Relaxed structures: InGaPSb

Biaxial strain was applied to InGaPSb in the (0001) plane. Positive strain is tensile. Indices refer to the conventional cell of the ordered crystal (P3m1). The atoms and the rest of the lattice relaxed, so that the only stress is the imposed one.

InGaPSb (P3m1), relaxed in r2SCAN (VASP):
{"group": "P3m1", "cell": {"a": 4.225, "c": 7.091}, "sites": [["Ga", "1c", "2/3", "1/3", 0.9802], ["In", "1a", 0, 0, 0.5276], ["P", "1a", 0, 0, 0.8875], ["Sb", "1c", "2/3", "1/3", 0.3547]]}

InGaPSb (P3m1), -1% biaxial strain in the (0001) plane, relaxed in r2SCAN (VASP):
{"group": "P3m1", "cell": {"a": 4.182, "c": 7.123}, "sites": [["Ga", "1c", "2/3", "1/3", 0.9805], ["In", "1a", 0, 0, 0.5293], ["P", "1a", 0, 0, 0.8871], ["Sb", "1c", "2/3", "1/3", 0.3531]]}

InGaPSb (P3m1), -1% biaxial strain in the (0001) plane, relaxed in PBEsol (VASP):
{"group": "P3m1", "cell": {"a": 4.157, "c": 7.108}, "sites": [["Ga", "1c", "2/3", "1/3", 0.9781], ["In", "1a", 0, 0, 0.5318], ["P", "1a", 0, 0, 0.8885], ["Sb", "1c", "2/3", "1/3", 0.3517]]}

InGaPSb (P3m1), -2% biaxial strain in the (0001) plane, relaxed in r2SCAN (VASP):
{"group": "P3m1", "cell": {"a": 4.14, "c": 7.159}, "sites": [["Ga", "1c", "2/3", "1/3", 0.981], ["In", "1a", 0, 0, 0.5311], ["P", "1a", 0, 0, 0.8866], ["Sb", "1c", "2/3", "1/3", 0.3514]]}

InGaPSb (P3m1), -2% biaxial strain in the (0001) plane, relaxed in PBEsol (VASP):
{"group": "P3m1", "cell": {"a": 4.115, "c": 7.151}, "sites": [["Ga", "1c", "2/3", "1/3", 0.9788], ["In", "1a", 0, 0, 0.5336], ["P", "1a", 0, 0, 0.8877], ["Sb", "1c", "2/3", "1/3", 0.3499]]}

InGaPSb (P3m1), -3% biaxial strain in the (0001) plane, relaxed in r2SCAN (VASP):
{"group": "P3m1", "cell": {"a": 4.098, "c": 7.2}, "sites": [["Ga", "1c", "2/3", "1/3", 0.9814], ["In", "1a", 0, 0, 0.533], ["P", "1a", 0, 0, 0.886], ["Sb", "1c", "2/3", "1/3", 0.3495]]}

InGaPSb (P3m1), -3% biaxial strain in the (0001) plane, relaxed in PBEsol (VASP):
{"group": "P3m1", "cell": {"a": 4.073, "c": 7.2}, "sites": [["Ga", "1c", "2/3", "1/3", 0.9795], ["In", "1a", 0, 0, 0.5356], ["P", "1a", 0, 0, 0.8869], ["Sb", "1c", "2/3", "1/3", 0.348]]}

InGaPSb (P3m1), -3% biaxial strain in the (0001) plane, other dimensions held, relaxed in r2SCAN (VASP):
{"group": "P3m1", "cell": {"a": 4.098, "c": 7.092}, "sites": [["Ga", "1c", "2/3", "1/3", 0.9804], ["In", "1a", 0, 0, 0.5322], ["P", "1a", 0, 0, 0.8874], ["Sb", "1c", "2/3", "1/3", 0.3501]]}

InGaPSb (P3m1), -3% biaxial strain in the (0001) plane, other dimensions held, relaxed in PBEsol (VASP):
{"group": "P3m1", "cell": {"a": 4.073, "c": 7.067}, "sites": [["Ga", "1c", "2/3", "1/3", 0.978], ["In", "1a", 0, 0, 0.5345], ["P", "1a", 0, 0, 0.8888], ["Sb", "1c", "2/3", "1/3", 0.3486]]}
